Relaxed structures: PbSrTi2O6

In PbSrTi2O6 at 6 GPa, every Ti atom was replaced by Zr, Sn or Hf. Each began in the structure of PbSrTi2O6, and the atoms and the lattice relaxed at 6 GPa within its symmetry.

PbSrZr2O6 (P4/mmm), at 6 GPa, relaxed in r2SCAN (VASP):
{"group": "P4/mmm", "cell": {"a": 4.109, "c": 8.223}, "sites": [["O", "1a", 0, 0, 0], ["O", "1b", 0, 0, 0.5], ["O", "4i", 0, 0.5, 0.256], ["Pb", "1c", 0.5, 0.5, 0], ["Sr", "1d", 0.5, 0.5, 0.5], ["Zr", "2g", 0, 0, 0.2509]]}

PbSrZr2O6 (P4/mmm), at 6 GPa, relaxed in PBEsol (ABINIT):
{"group": "P4/mmm", "cell": {"a": 4.087, "c": 8.18}, "sites": [["O", "1a", 0, 0, 0], ["O", "1b", 0, 0, 0.5], ["O", "4i", 0, 0.5, 0.257], ["Pb", "1c", 0.5, 0.5, 0], ["Sr", "1d", 0.5, 0.5, 0.5], ["Zr", "2g", 0, 0, 0.251]]}

PbSrSn2O6 (P4/mmm), at 6 GPa, relaxed in r2SCAN (VASP):
{"group": "P4/mmm", "cell": {"a": 4.029, "c": 8.06}, "sites": [["O", "1a", 0, 0, 0], ["O", "1b", 0, 0, 0.5], ["O", "4i", 0, 0.5, 0.2542], ["Pb", "1c", 0.5, 0.5, 0], ["Sn", "2g", 0, 0, 0.2505], ["Sr", "1d", 0.5, 0.5, 0.5]]}

PbSrSn2O6 (P4/mmm), at 6 GPa, relaxed in PBEsol (ABINIT):
{"group": "P4/mmm", "cell": {"a": 4.015, "c": 8.032}, "sites": [["O", "1a", 0, 0, 0], ["O", "1b", 0, 0, 0.5], ["O", "4i", 0, 0.5, 0.255], ["Pb", "1c", 0.5, 0.5, 0], ["Sn", "2g", 0, 0, 0.2505], ["Sr", "1d", 0.5, 0.5, 0.5]]}

PbSrHf2O6 (P4/mmm), at 6 GPa, relaxed in r2SCAN (VASP):
{"group": "P4/mmm", "cell": {"a": 4.069, "c": 8.142}, "sites": [["Hf", "2g", 0, 0, 0.2509], ["O", "1a", 0, 0, 0], ["O", "1b", 0, 0, 0.5], ["O", "4i", 0, 0.5, 0.2554], ["Pb", "1c", 0.5, 0.5, 0], ["Sr", "1d", 0.5, 0.5, 0.5]]}

PbSrHf2O6 (P4/mmm), at 6 GPa, relaxed in PBEsol (ABINIT):
{"group": "P4/mmm", "cell": {"a": 4.061, "c": 8.127}, "sites": [["Hf", "2g", 0, 0, 0.2509], ["O", "1a", 0, 0, 0], ["O", "1b", 0, 0, 0.5], ["O", "4i", 0, 0.5, 0.2564], ["Pb", "1c", 0.5, 0.5, 0], ["Sr", "1d", 0.5, 0.5, 0.5]]}

PbSrHf2O6 (P4/mmm), at 6 GPa, relaxed in LAK (VASP):
{"group": "P4/mmm", "cell": {"a": 4.097, "c": 8.198}, "sites": [["Hf", "2g", 0, 0, 0.2516], ["O", "1a", 0, 0, 0], ["O", "1b", 0, 0, 0.5], ["O", "4i", 0, 0.5, 0.2562], ["Pb", "1c", 0.5, 0.5, 0], ["Sr", "1d", 0.5, 0.5, 0.5]]}
